Relaxed structures: K2AgAs

In K2AgAs, a fraction x of the As atoms was replaced by P. Every composition used one cell of 8 atoms with 2 of these sites, and the atoms and the lattice relaxed.

K4Ag2AsP (Amm2), relaxed in PBE (VASP):
{"group": "Amm2", "cell": {"a": 6.099, "b": 10.037, "c": 7.841}, "sites": [["Ag", "4c", 0.2531, 0, 0.5058], ["As", "2a", 0, 0, 0.2446], ["K", "4d", 0, 0.171, 0.8554], ["K", "4e", 0.5, 0.1732, 0.1397], ["P", "2b", 0.5, 0, 0.7534]]}

K2AgP (Cmcm), relaxed in PBE (VASP):
{"group": "Cmcm", "cell": {"a": 9.938, "b": 7.73, "c": 6.054}, "sites": [["Ag", "4b", 0, 0.5, 0], ["K", "8g", 0.1717, 0.1404, 0.25], ["P", "4c", 0, 0.2492, 0.75]]}
